PbSiAsSb (R3m)

The starting structure is that of GaAs (F-43m), with Ga replaced by equal parts of Pb and Si and half of the As replaced by Sb in one ordered arrangement.

rev-vdW-DF2: plane-wave DFT (VASP), gave the structure
HSE06@PBE: hybrid DFT (GPAW), at the rev-vdW-DF2 geometry
LAK: meta-GGA DFT (VASP), at the rev-vdW-DF2 geometry

Computing times, on virtual CPUs of a shared server
Method | k-points | One run
rev-vdW-DF2 (VASP) | 10×10×10 | not given
LAK (VASP) | 10×10×10 | not given
HSE06@PBE (GPAW) | 6×6×6 | 34 min on 4 CPUs
One run is the wall time to compute the 4-atom cell from scratch, at fixed geometry with those k-points, plus any analysis of its bands, orbitals and charges, which differs between methods.

Spin-orbit coupling is left out of the properties listed below, though the crystal holds Pb.

The crystal is trigonal, R3m (No. 160, hexagonal axes), with a = 4.127 Å, c = 27.246 Å. Its sites are Si 3a (0, 0, 0.9828); As 3a (0, 0, 0.8969); Sb 3a (0, 0, 0.3595); Pb 3a (0, 0, 0.5108). Si has 1 As at 2.34 and 3 Sb at 2.66 Å.

At 0 K, rev-vdW-DF2 finds no imaginary vibration at the zone centre, though local-orbital LDA in the program SIESTA finds it unstable against strain. In rev-vdW-DF2 it is unstable against its elements.

Property | Method and value
Band gap (eV) | rev-vdW-DF2 gives 0.11, HSE06@PBE gives 0.58, LAK gives 0.50
Formation energy (eV/atom) | rev-vdW-DF2 gives 0.168
Volume per atom (Å³) | rev-vdW-DF2 gives 33.50
Highest TO phonon at Γ (cm⁻¹) | rev-vdW-DF2 gives 415